Crystal record: BeAg2SnS4 (I-42m)

The starting structure is a calculated one, made by putting other elements into a structure from the Materials Project or the Crystallography Open Database and relaxing it with the learned potential PET-OMat.

r2SCAN: meta-GGA DFT (VASP), gave the structure
HSE06: hybrid DFT (VASP), at the r2SCAN geometry
PBEsol: plane-wave DFT (VASP), relaxed for itself

Computing times, on virtual CPUs of a shared Intel Xeon server
Method | k-points | One run
r2SCAN (VASP) | 8×8×8 | 5.7 min on 1 CPU
PBEsol (VASP) | 8×8×8 | 2.4 min on 1 CPU
MS2 (VASP) | 8×8×8 | 8.1 min on 2 CPUs
HSE06 (VASP) | 8×8×8 | 45 min on 16 CPUs
r2SCAN0 (VASP) | 3×3×3 | 2.2 min on 16 CPUs
One run is the wall time to compute the 8-atom cell from scratch, at fixed geometry with those k-points, plus any analysis of its bands, orbitals and charges, which differs between methods. HSE06 (VASP) takes its exact exchange from every second k-point along each axis. Semilocal runs correct the energies, forces and stresses of r2SCAN0 (VASP) for a coarse k-mesh, and a single run's time leaves them out.

The formation energy's elemental references include the S8 molecule.

Property | Method and value
Band gap (eV) | r2SCAN gives 0.80, HSE06 gives 1.49, PBEsol gives 0.27
Formation energy (eV/atom) | r2SCAN gives −0.517, PBEsol gives −0.423
Volume per atom (Å³) | r2SCAN gives 21.12, PBEsol gives 20.50
Bulk modulus (GPa) | r2SCAN gives 67, PBEsol gives 70
Shear modulus (GPa) | r2SCAN gives 22, PBEsol gives 22

In r2SCAN the gap is direct; the valence edge is mainly S p and Ag d; the conduction edge is mainly Sn s, S p and S s. r2SCAN0 typically makes a semiconductor's gap 0.7 eV too wide. The hybrid r2SCAN0 in the program VASP disagrees on the band gap, giving 2.53 eV.

At 0 K, PBEsol finds no imaginary vibration at the zone centre.

The crystal is tetragonal (I-42m). Its primitive cell in POSCAR format:
BeAg2SnS4
1.0
0 -5.2515 0
-5.2515 0 0
2.6257 -2.6257 -6.1254
Be S Ag Sn
1 4 2 1
Direct
0 0 0
0.3341 0.6659 0.7838
0.1179 0.3341 0.2162
0.8821 0.1179 0.7838
0.6659 0.8821 0.2162
0.25 0.25 0.5
0.75 0.75 0.5
0.5 0.5 0